Relaxed structures: Hg2Zn5Se7

In Hg2Zn5Se7, one Hg atom in 4 was replaced by Al, Cu or Sb. All runs used one cell of 28 atoms, in which the atoms and the lattice relaxed.

Hg2Zn5Se7 (Imm2), relaxed in r2SCAN (our DFT code):
{"group": "Imm2", "cell": {"a": 4.086, "b": 28.734, "c": 5.832}, "sites": [["Hg", "4d", 0, 0.3565, 0.9939], ["Se", "2a", 0, 0, 0.7411], ["Se", "4d", 0, 0.1413, 0.7864], ["Se", "4d", 0, 0.2807, 0.7342], ["Se", "4d", 0, 0.4333, 0.7381], ["Zn", "2b", 0, 0.5, 0.0013], ["Zn", "4d", 0, 0.0679, 0.0009], ["Zn", "4d", 0, 0.2144, 0.0001]]}

Hg2Zn5Se7 (started in Imm2), relaxed in SG4 (VASP):
{"group": "Cm", "cell": {"a": 7.082, "b": 28.557, "c": 4.068, "beta": 125.06}, "sites": [["Hg", "4b", 0.0055, 0.1435, 0.0052], ["Se", "2a", 0.2595, 0.5, 0.2595], ["Se", "4b", 0.2146, 0.3588, 0.2143], ["Se", "4b", 0.262, 0.0668, 0.2622], ["Se", "4b", 0.2655, 0.2192, 0.2655], ["Zn", "2a", 0.4988, 0.5, 0.9988], ["Zn", "4b", 0.4988, 0.0678, 0.9991], ["Zn", "4b", 0.4995, 0.2143, 0.9996]]}

Al substituting for Hg in Hg2Zn5Se7 (Imm2), 1 in 4, relaxed in r2SCAN (our DFT code):
28
Lattice="4.104 -0.0069 -5.7679 4.1187 0.0061 5.7783 -2.0579 -14.375 -2.9051" pbc="T T T"
Zn 4.106 -12.461 -5.759
Se 2.045 -12.548 -4.407
Se 2.079 -8.068 -4.409
Zn 6.161 -14.348 -2.897
Hg 2.079 -10.315 -2.918
Zn 2.01 -6.142 -2.917
Zn 1.975 -1.949 -2.898
Se -0.004 -6.39 -1.587
Se 4.118 -14.358 -1.498
Se 4.109 -6.051 -1.464
Se 4.106 -2.132 -1.469
Se 0.002 -10.361 -1.239
Se 4.121 -10.223 -1.197
Zn 4.107 -12.37 0.01
Zn -0.007 -8.262 -0.027
Hg 0.006 -4.189 -0.018
Al 4.116 -4.084 0.003
Zn 4.111 -0.076 0.033
Zn 4.117 -8.119 0.057
Se 2.02 -8.031 1.346
Se 2.052 -12.424 1.366
Se 2.039 -0.033 1.395
Se 2.258 -4.05 1.52
Se 5.971 -4.039 1.525
Hg 2.07 -10.224 2.866
Zn 2.105 -6.131 2.864
Zn 2.132 -1.97 2.883
Se 4.112 -1.884 4.278

Al substituting for Hg in Hg2Zn5Se7 (Imm2), 1 in 4, relaxed in PBEsol (our DFT code):
28
Lattice="4.0742 -0.0044 -5.7439 4.0864 0.0035 5.7526 -2.0416 -14.2816 -2.8859" pbc="T T T"
Zn 4.074 -12.37 -5.729
Zn 4.067 -8.207 -5.748
Se 2.031 -12.461 -4.38
Se 2.058 -8.026 -4.374
Se 1.886 -4.025 -4.24
Zn 6.115 -14.25 -2.873
Hg 2.062 -10.254 -2.897
Zn 2.004 -6.105 -2.896
Zn 1.983 -1.941 -2.892
Se -0.002 -6.317 -1.552
Se 4.087 -14.265 -1.484
Se 4.079 -6.038 -1.459
Se 4.075 -2.105 -1.465
Se 0.004 -10.282 -1.23
Se 4.087 -10.163 -1.193
Hg 0.002 -4.125 -0.068
Zn 4.079 -12.291 0.015
Al 4.087 -4.067 0.002
Zn 4.082 -0.074 0.032
Zn 4.086 -8.074 0.059
Se 2.038 -12.345 1.366
Se 2.012 -7.992 1.357
Se 2.025 -0.029 1.39
Se 2.192 -4.032 1.502
Hg 2.05 -10.171 2.868
Zn 2.082 -6.096 2.86
Zn 2.096 -1.964 2.864
Se 4.082 -1.876 4.249

Cu substituting for Hg in Hg2Zn5Se7 (Imm2), 1 in 4, spin-polarized, relaxed in r2SCAN (our DFT code):
28
Lattice="4.0345 0.0016 -5.783 4.0372 -0.0026 5.7849 -2.0169 -14.2781 -2.8872" pbc="T T T"
Zn 4.033 -8.143 -5.781
Zn 4.034 -0.018 -5.775
Hg 4.035 -4.095 -5.741
Se 2.017 -12.427 -4.393
Se 2.02 -7.993 -4.402
Se 1.85 -4.038 -4.25
Hg 2.023 -10.204 -2.954
Zn 2.045 -6.057 -2.877
Zn 6.03 -6.049 -2.875
Zn 2.04 -2.001 -2.885
Zn 6.03 -2.01 -2.88
Se 0 -6.243 -1.529
Se 4.037 -6.037 -1.443
Se 4.034 -2.115 -1.446
Se 0.002 -10.251 -1.225
Se 4.035 -10.192 -1.211
Zn 0.003 -12.367 -0.002
Zn 4.036 -12.332 -0.007
Zn 4.04 -8.038 -0.032
Cu 4.038 -4.074 0.004
Zn 4.036 -0.12 -0.029
Se 2.02 -12.373 1.393
Se 2.017 -7.973 1.372
Se 2.02 -0.046 1.403
Se 6.051 -0.027 1.406
Se 2.187 -4.039 1.53
Hg 2.016 -10.156 2.841
Se 4.036 -1.932 4.274

Cu substituting for Hg in Hg2Zn5Se7 (Imm2), 1 in 4, spin-polarized, relaxed in PBEsol (our DFT code):
28
Lattice="4.0063 0.0017 -5.7478 4.0106 -0.0028 5.7509 -2.0034 -14.1766 -2.87" pbc="T T T"
Zn 4.005 -8.079 -5.745
Hg 4.007 -4.063 -5.695
Zn 4.006 -0.023 -5.741
Se 2.003 -12.334 -4.362
Se 2.005 -7.939 -4.37
Se 1.829 -4.01 -4.237
Hg 2.01 -10.13 -2.932
Zn 2.035 -6.005 -2.857
Zn 5.984 -5.998 -2.854
Zn 2.031 -1.996 -2.868
Zn 5.985 -2.004 -2.863
Se 0 -6.19 -1.517
Se 4.009 -5.985 -1.427
Se 4.006 -2.109 -1.432
Se 0.001 -10.177 -1.222
Se 4.007 -10.119 -1.207
Zn 0.003 -12.281 -0.004
Zn 4.01 -12.247 -0.009
Zn 4.014 -7.976 -0.031
Cu 4.011 -4.044 -0.006
Zn 4.01 -0.123 -0.029
Se 2.007 -12.281 1.387
Se 2.004 -7.92 1.37
Se 2.007 -0.049 1.395
Se 6.01 -0.03 1.399
Se 2.179 -4.011 1.509
Hg 2.001 -10.085 2.826
Se 4.009 -1.926 4.248

Sb substituting for Hg in Hg2Zn5Se7 (Imm2), 1 in 4, relaxed in r2SCAN (our DFT code):
28
Lattice="4.0712 -0.0323 -5.9122 4.0606 0.0317 5.9047 -2.0293 -14.5294 -3.0316" pbc="T T T"
Zn 2.045 -14.509 -8.92
Se 2.041 -12.568 -4.587
Se 2 -8.184 -4.65
Se 2.145 -4.064 -4.097
Zn 2.036 -14.488 -3.058
Hg 2.028 -10.35 -3.099
Zn 2.017 -6.32 -3.05
Zn 2.088 -1.851 -2.888
Zn 6.051 -1.812 -2.89
Se 4.076 -6.602 -1.8
Se 4.064 -14.494 -1.617
Se 0.013 -14.444 -1.607
Se 0.008 -6.353 -1.609
Se 4.07 -1.912 -1.48
Se 4.067 -10.498 -1.388
Se 0.007 -10.377 -1.346
Zn 4.067 -8.4 -0.168
Hg -0.002 -4.129 -0.153
Zn 4.07 -12.558 -0.08
Zn 0.002 -12.484 -0.079
Zn 0.003 -8.295 -0.056
Sb 4.036 -4.535 0.333
Se 2.037 -12.552 1.324
Se 2.077 -8.156 1.263
Se 1.891 -4.011 1.841
Hg 2.037 -10.325 2.816
Zn 2.06 -6.285 2.857
Se 4.066 -1.841 4.364

Sb substituting for Hg in Hg2Zn5Se7 (Imm2), 1 in 4, relaxed in PBEsol (our DFT code):
28
Lattice="4.0537 -0.0307 -5.8768 4.0395 0.0287 5.8668 -2.0162 -14.3968 -3.0072" pbc="T T T"
Zn 2.04 -14.377 -8.865
Se 2.035 -12.462 -4.556
Se 2.001 -8.118 -4.606
Se 2.151 -4.03 -4.084
Hg 2.022 -10.272 -3.068
Zn 2.029 -14.371 -3.033
Zn 2.008 -6.258 -3.03
Zn 2.077 -1.841 -2.879
Zn 6.025 -1.799 -2.878
Se 4.063 -6.51 -1.767
Se 4.049 -14.364 -1.609
Se 0.015 -14.316 -1.597
Se 0.013 -6.291 -1.598
Se 4.051 -1.934 -1.464
Se 4.052 -10.39 -1.38
Se 0.01 -10.284 -1.341
Hg -0.002 -4.09 -0.15
Zn 0.005 -12.373 -0.073
Zn 4.052 -12.442 -0.077
Zn 4.051 -8.31 -0.147
Zn 0.005 -8.217 -0.051
Sb 4.006 -4.471 0.311
Se 2.031 -12.432 1.318
Se 2.065 -8.084 1.266
Se 1.852 -3.976 1.829
Hg 2.029 -10.235 2.811
Zn 2.06 -6.22 2.84
Se 4.047 -1.831 4.326

Sb substituting for Hg in Hg2Zn5Se7 (Imm2), 1 in 4, relaxed in SG4 (VASP):
28
Lattice="4.0768 -0.0876 -5.8774 3.9997 0.0167 5.8246 -1.873 -14.3936 -3.0408" pbc="T T T"
Zn 4.164 -12.44 -5.977
Se 2.15 -12.529 -4.567
Se 2.156 -8.143 -4.618
Se 2.074 -4.082 -4.215
Zn 6.17 -14.411 -3.062
Hg 2.13 -10.317 -3.099
Zn 2.208 -6.26 -3.049
Zn 2.046 -1.925 -2.886
Zn 5.939 -1.814 -2.822
Se 4.309 -6.54 -1.866
Se 4.146 -14.432 -1.663
Se 0.095 -14.3 -1.602
Se 0.191 -6.279 -1.629
Se 4.182 -10.443 -1.438
Se 0.118 -10.27 -1.368
Se 3.976 -2.062 -1.397
Zn 4.194 -8.34 -0.247
Hg 0.023 -4.092 -0.182
Zn 4.14 -12.5 -0.139
Zn 0.114 -8.204 -0.085
Zn 3.97 -0.056 -0.006
Sb 3.842 -4.662 0.28
Se 2.21 -8.07 1.17
Se 2.123 -12.441 1.259
Se 1.773 -3.883 1.85
Hg 2.112 -10.214 2.714
Zn 2.268 -6.158 2.684
Se 3.981 -1.829 4.29

Sb substituting for Hg in Hg2Zn5Se7 (Imm2), 1 in 4, relaxed in HSE06 (our DFT code):
28
Lattice="4.0952 -0.0364 -5.9252 4.0813 0.0276 5.9156 -2.0251 -14.5855 -3.0368" pbc="T T T"
Se 2.064 -12.603 -4.594
Se 2.028 -8.239 -4.643
Se 2.153 -4.091 -4.135
Zn 2.056 -14.555 -3.074
Hg 2.055 -10.404 -3.096
Zn 2.042 -6.346 -3.052
Zn 6.15 -14.543 -3.026
Zn 2.107 -1.867 -2.894
Zn 6.063 -1.826 -2.891
Se 4.122 -6.629 -1.808
Se 4.096 -14.555 -1.621
Se 0.023 -14.497 -1.607
Se 0.024 -6.342 -1.592
Se 4.085 -1.946 -1.469
Se 4.105 -10.535 -1.414
Se 0.018 -10.404 -1.374
Zn 4.107 -8.428 -0.166
Zn 4.105 -12.601 -0.088
Zn 0.011 -12.519 -0.085
Zn 0.015 -8.315 -0.054
Hg 0.001 -4.116 -0.134
Sb 4.053 -4.627 0.36
Se 2.06 -12.59 1.327
Se 2.103 -8.213 1.275
Se 1.899 -4.027 1.824
Hg 2.056 -10.378 2.826
Zn 2.097 -6.306 2.855
Se 4.082 -1.862 4.367
